Relaxed structures: Sc4ZrN4

In Sc4ZrN4, every N atom was replaced by C or O. Each began in the structure of Sc4ZrN4, and the atoms and the lattice relaxed within its symmetry.

Sc4ZrC4 (I4/m), relaxed in PBEsol:
{"group": "I4/m", "cell": {"a": 7.389, "c": 4.616}, "sites": [["C", "8h", 0.1, 0.7103, 0], ["Sc", "8h", 0.1085, 0.6858, 0.5], ["Zr", "2a", 0, 0, 0]]}

Sc4ZrO4 (I4/m), relaxed in PBEsol:
{"group": "I4/m", "cell": {"a": 7.073, "c": 4.381}, "sites": [["O", "8h", 0.1012, 0.6917, 0], ["Sc", "8h", 0.1054, 0.6958, 0.5], ["Zr", "2a", 0, 0, 0]]}

Sc4ZrO4 (I4/m), held on the lattice of Sc4ZrN4, relaxed in r2SCAN:
{"group": "I4/m", "cell": {"a": 7.194, "c": 4.499}, "sites": [["O", "8h", 0.1005, 0.6887, 0], ["Sc", "8h", 0.1049, 0.6981, 0.5], ["Zr", "2a", 0, 0, 0]]}

Sc4ZrO4 (I4/m), held on the lattice of Sc4ZrN4, relaxed in PBEsol:
{"group": "I4/m", "cell": {"a": 7.133, "c": 4.473}, "sites": [["O", "8h", 0.1012, 0.6916, 0], ["Sc", "8h", 0.1058, 0.6951, 0.5], ["Zr", "2a", 0, 0, 0]]}
